Hexagonal ScPtSn from first principles

The starting structure is a calculated one from the Open Quantum Materials Database.

The geometry is from r2SCAN (our DFT code, 500 eV cutoff) under symmetry constraints. Values from PBEsol (our DFT code) follow a separate relaxation.

Computing times, on virtual CPUs of a shared AMD EPYC server
Method | k-points | One run
r2SCAN (our DFT code) | 10×10×6 | 71 s on 1 CPU
PBEsol (our DFT code) | 10×10×6 | 27 s on 1 CPU
LAK (VASP) | 10×10×6 | not given
HSE06 (our DFT code) | 8×8×5 | 64 s on 6 CPUs
One run is the wall time to compute the 6-atom cell from scratch, at fixed geometry with those k-points, plus any analysis of its bands, orbitals and charges, which differs between methods.

The plasma energy is the unscreened one, from the bands' slopes on the Fermi surface, which was sampled on a fine grid of its own, and not on the k-mesh. It is not the plasmon's energy, which is shifted by transitions between bands. Among metals that have been measured, Drude fits to optical data mostly come within 10% of such values for simple and noble metals. They are up to about 40% lower for transition metals and their compounds, and lower still for strongly correlated ones. The mean over directions is a root mean square. Spin-orbit coupling can matter with Pt: in tests on metals with 5d elements, it lowered the plasma energy by 5% typically and 17% at most. The resistivity is only the part that phonons cause in a perfect, ordered crystal, by the Boltzmann equation with harmonic phonons and no thermal expansion. In tests, half of 74 compounds measured 1.1 to 2 times r2SCAN's value, or 1.2 to 2.1 times PBEsol's, in part from their defects. A quarter measured more, carbides often several times as much, and a few about a third less than was computed. Spin-orbit coupling is left out, and can matter with Pt: in tests with Ta, W, Re, Ir and Pt, leaving it out put the resistivity 4 to 36% low. The mean over directions is the inverse of the mean conductivity, and is near a polycrystal's value.

The crystal is hexagonal (P63mc). Its primitive cell in POSCAR format:
ScPtSn
1.0
4.4876 0 0
-2.2438 3.8864 0
0 0 6.9334
Sc Sn Pt
2 2 2
Direct
0 0 0.0047
0 0 0.5047
0.3333 0.6667 0.7758
0.6667 0.3333 0.2758
0.3333 0.6667 0.1762
0.6667 0.3333 0.6762

At 0 K, r2SCAN finds no imaginary vibration in a supercell of 108 atoms.

Property | Method and value
Formation energy (eV/atom) | r2SCAN gives −1.042, PBEsol gives −0.987
Volume per atom (Å³) | r2SCAN gives 20.15, PBEsol gives 19.48
Resistivity from phonons at 300 K (mean over directions), in μΩ cm | r2SCAN gives 36.9, PBEsol gives 44.9
Drude plasma energy (mean over directions), in eV | r2SCAN gives 4.31, PBEsol gives 4.26

It has no band gap in r2SCAN. It has none in HSE06 either.

A sample of this composition has been made, with a cell that fits P-62c (Mishra et al., 2001).